Relaxed structures: Ti3Zn

Biaxial strain was applied to Ti3Zn in the (001) plane. Positive strain is tensile. Indices refer to the conventional cell of the ordered crystal (Pmm2). On the hexagonal axes of the simpler crystal in which Ti and Zn aren't told apart, (001) is of the type {10-10}. The atoms and the rest of the lattice relaxed, so that the only stress is the imposed one.

Ti3Zn (Pmm2), -1.5% biaxial strain in the (001) plane, relaxed in PBEsol (GPAW):
{"group": "Pmm2", "cell": {"a": 2.738, "b": 4.587, "c": 4.957}, "sites": [["Ti", "1b", 0, 0.5, 0.1673], ["Ti", "1c", 0.5, 0, 0.3253], ["Ti", "1d", 0.5, 0.5, 0.6689], ["Zn", "1a", 0, 0, 0.8385]]}

Ti3Zn (Pmm2), -0.75% biaxial strain in the (001) plane, relaxed in PBEsol (GPAW):
{"group": "Pmm2", "cell": {"a": 2.758, "b": 4.622, "c": 4.922}, "sites": [["Ti", "1b", 0, 0.5, 0.1692], ["Ti", "1c", 0.5, 0, 0.3231], ["Ti", "1d", 0.5, 0.5, 0.6714], ["Zn", "1a", 0, 0, 0.8364]]}

Ti3Zn (Pmm2), +0.75% biaxial strain in the (001) plane, relaxed in PBEsol (GPAW):
{"group": "Pmm2", "cell": {"a": 2.8, "b": 4.692, "c": 4.858}, "sites": [["Ti", "1b", 0, 0.5, 0.173], ["Ti", "1c", 0.5, 0, 0.319], ["Ti", "1d", 0.5, 0.5, 0.6757], ["Zn", "1a", 0, 0, 0.8323]]}

Ti3Zn (Pmm2), +1.5% biaxial strain in the (001) plane, relaxed in PBEsol (GPAW):
{"group": "Pmm2", "cell": {"a": 2.821, "b": 4.727, "c": 4.828}, "sites": [["Ti", "1b", 0, 0.5, 0.1752], ["Ti", "1c", 0.5, 0, 0.317], ["Ti", "1d", 0.5, 0.5, 0.6776], ["Zn", "1a", 0, 0, 0.8302]]}

Ti3Zn (Pmm2), +1.5% biaxial strain in the (001) plane, other dimensions held, relaxed in PBEsol (GPAW):
{"group": "Pmm2", "cell": {"a": 2.821, "b": 4.727, "c": 4.89}, "sites": [["Ti", "1b", 0, 0.5, 0.1731], ["Ti", "1c", 0.5, 0, 0.319], ["Ti", "1d", 0.5, 0.5, 0.6748], ["Zn", "1a", 0, 0, 0.8331]]}
